Relaxed structures: Pd

Superlattices of Pd and Ir were built with (110) interfaces. Each has n planes of Pd and then n of Ir, and n was varied. Each stands free: its atoms and lattice relaxed, so the two kinds of layer share one in-plane lattice. The two pure crystals are given unstrained, in the same structure.

Pd (Fm-3m), relaxed in vdW-DF (SIESTA):
{"group": "Fm-3m", "cell": {"a": 4.022}, "sites": [["Pd", "4a", 0, 0, 0]]}

IrPd (P4/mmm), 1 + 1 superlattice, relaxed in r2SCAN (VASP):
{"group": "P4/mmm", "cell": {"a": 2.734, "c": 3.888}, "sites": [["Ir", "1a", 0, 0, 0], ["Pd", "1d", 0.5, 0.5, 0.5]]}

IrPd (P4/mmm), 1 + 1 superlattice, relaxed in vdW-DF (SIESTA):
{"group": "P4/mmm", "cell": {"a": 2.782, "c": 3.997}, "sites": [["Ir", "1a", 0, 0, 0], ["Pd", "1d", 0.5, 0.5, 0.5]]}

IrPd (Pmmn), 2 + 2 superlattice, relaxed in PBEsol (VASP):
{"group": "Pmmn", "origin": 2, "cell": {"a": 2.728, "b": 3.828, "c": 5.458}, "sites": [["Ir", "2a", 0.25, 0.25, 0.1123], ["Pd", "2a", 0.25, 0.25, 0.6248]]}

Ir (Fm-3m), relaxed in vdW-DF (SIESTA):
{"group": "Fm-3m", "cell": {"a": 3.92}, "sites": [["Ir", "4a", 0, 0, 0]]}
